Relaxed structures: GeC7

One point defect at a time was put into GeC7: Ge vacancy; Li interstitial; H interstitial. The perfect cell has 64 atoms. Its lattice was held, and the atoms relaxed.

A neutral Ge vacancy in GeC7 (P-43m), 64-atom cell, spin-polarized, relaxed in PBE:
{"group": "P-43m", "cell": {"a": 7.731}, "sites": [["C", "4e", 0.1301, 0.1301, 0.8699], ["C", "4e", 0.3642, 0.3642, 0.3642], ["C", "12i", 0.0026, 0.2439, 0.2439], ["C", "12i", 0.1348, 0.1348, 0.3619], ["C", "12i", 0.1359, 0.3629, 0.6371], ["C", "12i", 0.2495, 0.2495, 0.5002], ["Ge", "1b", 0.5, 0.5, 0.5], ["Ge", "3c", 0, 0.5, 0.5], ["Ge", "3d", 0, 0, 0.5]]}

A neutral Li interstitial in GeC7 (P-43m), 64-atom cell, relaxed in PBE:
{"group": "P-42m", "cell": {"a": 7.731, "c": 7.731}, "sites": [["C", "4i", 0, 0.2492, 0], ["C", "4j", 0.2467, 0.5, 0.5], ["C", "4k", 0, 0.25, 0.5], ["C", "4l", 0.2443, 0.5, 0], ["C", "4n", 0.1354, 0.1354, 0.8859], ["C", "4n", 0.1357, 0.1357, 0.3857], ["C", "4n", 0.2489, 0.2489, 0.7478], ["C", "4n", 0.2496, 0.2496, 0.2495], ["C", "4n", 0.3612, 0.3612, 0.3879], ["C", "4n", 0.3616, 0.3616, 0.8769], ["C", "8o", 0.1342, 0.3638, 0.6141], ["C", "8o", 0.1352, 0.3636, 0.1134], ["Ge", "2g", 0, 0, 0.2502], ["Ge", "2h", 0.5, 0.5, 0.2651], ["Ge", "4m", 0, 0.5, 0.2493], ["Li", "1d", 0.5, 0.5, 0]]}

A neutral H interstitial in GeC7 (P-43m), 64-atom cell, spin-polarized, relaxed in PBE:
65
Lattice="0 0 7.7306 0 -7.7306 0 7.7306 0 0" pbc="T T T"
C 5.795 -5.799 0.005
Ge 0.025 -3.881 0.038
Ge 3.886 -3.822 0.002
C 1.943 -1.92 0.005
Ge 7.697 -0.01 0.002
C 6.036 -2.16 0.333
C 1.041 -6.683 1.04
C 4.932 -6.697 1.04
C 2.827 -4.896 1.04
C 2.841 -1.057 1.04
C 6.688 -4.928 1.072
C 4.978 -2.881 1.13
C 1.073 -2.813 1.072
C 6.756 -1.103 1.13
C 1.943 -7.727 1.923
C 0.006 -5.805 1.939
C 3.872 -5.798 1.923
C 1.95 -3.862 1.939
C 5.806 -3.919 1.992
C 0.063 -1.931 1.992
C 3.886 -1.941 1.956
C 5.816 -0.011 1.956
C 2.814 -6.67 2.793
C 6.686 -6.681 2.827
C 1.055 -4.91 2.822
C 4.926 -4.927 2.831
C 2.825 -2.811 2.827
C 1.071 -1.051 2.831
C 4.923 -1.048 2.828
C 6.697 -2.822 2.861
Ge 3.855 -7.711 3.845
Ge 0.01 -7.729 3.869
C 1.931 -5.787 3.866
C 5.791 -5.778 3.858
Ge 0.015 -3.871 3.895
Ge 3.873 -3.865 3.869
C 1.923 -1.916 3.858
C 5.806 -1.931 3.875
C 1.04 -6.668 4.922
C 4.913 -6.622 4.854
C 2.812 -4.896 4.922
C 6.679 -4.902 4.935
C 1.046 -2.804 4.935
C 4.913 -2.797 4.908
C 2.767 -1.038 4.854
C 6.673 -1.038 4.908
C 5.743 -7.651 5.698
C 3.796 -1.867 5.698
C 1.914 -7.712 5.794
C 3.857 -5.77 5.794
C 7.722 -5.79 5.809
C 1.935 -3.847 5.809
C 5.791 -3.845 5.827
C 7.72 -1.916 5.827
C 4.725 -0.85 6.383
C 2.798 -6.653 6.69
C 6.648 -6.682 6.678
C 1.053 -4.908 6.689
C 4.907 -4.901 6.687
C 2.826 -2.773 6.678
C 6.701 -2.825 6.728
C 1.045 -1.032 6.687
H 5.355 -1.48 7.019
Ge 3.86 -7.716 7.711
C 1.928 -5.784 7.722
